Crystal record: Cr3W3Pt2 (R32)

Cr3W3Pt2 was built from Cr3Pt (Pm-3n) by replacing 50% of the Cr by W in an ordered pattern.

Structure relaxed by PBEsol in our DFT code. Also run on that structure: the hybrid HSE06 (our DFT code) and r2SCAN (VASP). Relaxed separately: the machine-learned potential SevenNet-0.

Computing times, on virtual CPUs of a shared Intel Xeon server
Method | k-points | One run
PBEsol (our DFT code) | 8×8×8 | 2 min on 6 CPUs
r2SCAN (VASP) | 8×8×8 | not given
OFR2 (VASP) | 8×8×8 | not given
HSE06 (our DFT code) | 7×7×7 | 14 min on 12 CPUs
SevenNet-0 | n/a | under 1 s on 1 CPU
PBEsol+DMFT (w2dynamics) | 8×8×8 | not given
One run is the wall time to compute the 8-atom cell from scratch, at fixed geometry with those k-points, plus any analysis of its bands, orbitals and charges, which differs between methods. DMFT's k-points and times are for primitive cells, which can have fewer atoms, and one run covers its bands and all the iterations of its loop.

HSE06 tends to make a metal's bands too wide and its moments too large, so a GGA is often nearer to measurement. The density of states is a broadened average over interpolated bands, and can be 20% or more from the value at the Fermi level itself. Bulk Cr3W3Pt2 was computed with parallel spins. At its relaxed geometry under PBEsol, the lower of two antiparallel starts ends within 15 meV per magnetic atom, so the true order is left open.

The crystal is trigonal (R32). Its primitive cell in fractional coordinates:
a, b, c = 4.82, 4.82, 4.82 Å; α, β, γ = 89.77°, 90.23°, 90.23°
W 0.25 0.9985 0.5015
W 0.4985 0.75 0.9985
W 0.0015 0.5015 0.75
Cr 0.75 0 0.5
Cr 0.5 0.25 0
Cr 0 0.5 0.25
Pt 0.9877 0.0123 0.0123
Pt 0.5123 0.4877 0.4877

At 0 K, SevenNet-0 finds no imaginary vibration in a supercell of 64 atoms. Its PBEsol energy of mixing from Cr3Pt and W3Pt in the Pm-3n structure is −6 meV/atom.

Property | Method and value
Formation energy (eV/atom) | PBEsol gives −0.022, SevenNet-0 gives −0.111
Spin moment per atom (μB) | PBEsol gives 0.28, HSE06 gives 0.75, r2SCAN gives 0.53
Volume per atom (Å³) | PBEsol gives 14.00, SevenNet-0 gives 14.58
Bulk modulus (GPa) | SevenNet-0 gives 268
Density of states within 0.4 eV of E_F (states/eV per atom) | PBEsol gives 1.04, HSE06 gives 0.50, r2SCAN gives 0.79

It has no band gap in PBEsol, and the states at the Fermi level are mainly Cr d and W d. It has none in HSE06 either. Dynamical mean-field theory (PBEsol+DMFT in w2dynamics; U = 4.5 eV and J = 0.7 eV on Cr d) describes the paramagnet at 600 K. Such results depend on U and J. The paramagnet is a Fermi liquid. It has a mass enhancement of 1.6 and unscreened d moments of up to 0.7 μB.